Computed properties of Al4B4Sb5As3 (P3m1)

This crystal was modelled from Al4B4P5As3 (P3m1; itself made from BP by substitution) by replacing P by Sb.

PBE: plane-wave DFT (VASP), gave the structure
MACE-MPA-0: machine-learned potential, relaxed for itself

Computing times, on virtual CPUs of a shared server
Method | k-points | One run
PBE (VASP) | 7×7×1 | 4.2 min on 1 CPU
r2SCAN (VASP) | 7×7×1 | 24 min on 1 CPU
HSE06 (VASP) | 4×4×1 | 7.1 min on 2 CPUs
MACE-MPA-0 | n/a | under 1 s on 1 CPU
One run is the wall time to compute the 16-atom cell from scratch, at fixed geometry with those k-points, plus any analysis of its bands, orbitals and charges, which differs between methods.

The crystal is trigonal (P3m1). Its primitive cell in POSCAR format:
Al4B4Sb5As3
1.0
3.9053 0 0
-1.9527 3.3821 0
0 0 26.4343
B Al Sb As
4 4 5 3
Direct
0.6667 0.3333 0.1308
0.3333 0.6667 0.0267
0.6667 0.3333 0.361
0.3333 0.6667 0.2455
0.6667 0.3333 0.6225
0.3333 0.6667 0.4758
0.6667 0.3333 0.8971
0.3333 0.6667 0.7497
0.6667 0.3333 0.218
0.3333 0.6667 0.3328
0.3333 0.6667 0.5767
0.6667 0.3333 0.999
0.3333 0.6667 0.8504
0.3333 0.6667 0.1069
0.6667 0.3333 0.4415
0.6667 0.3333 0.7156

Formation energy (eV/atom): PBE gives 0.166, MACE-MPA-0 gives 0.137
Volume per atom (Å³): PBE gives 21.82, MACE-MPA-0 gives 21.74
Bulk modulus (GPa): MACE-MPA-0 gives 74

It has no band gap in PBE.

At 0 K, MACE-MPA-0 finds no imaginary vibration in a supercell of 64 atoms. In PBE it is unstable against its elements.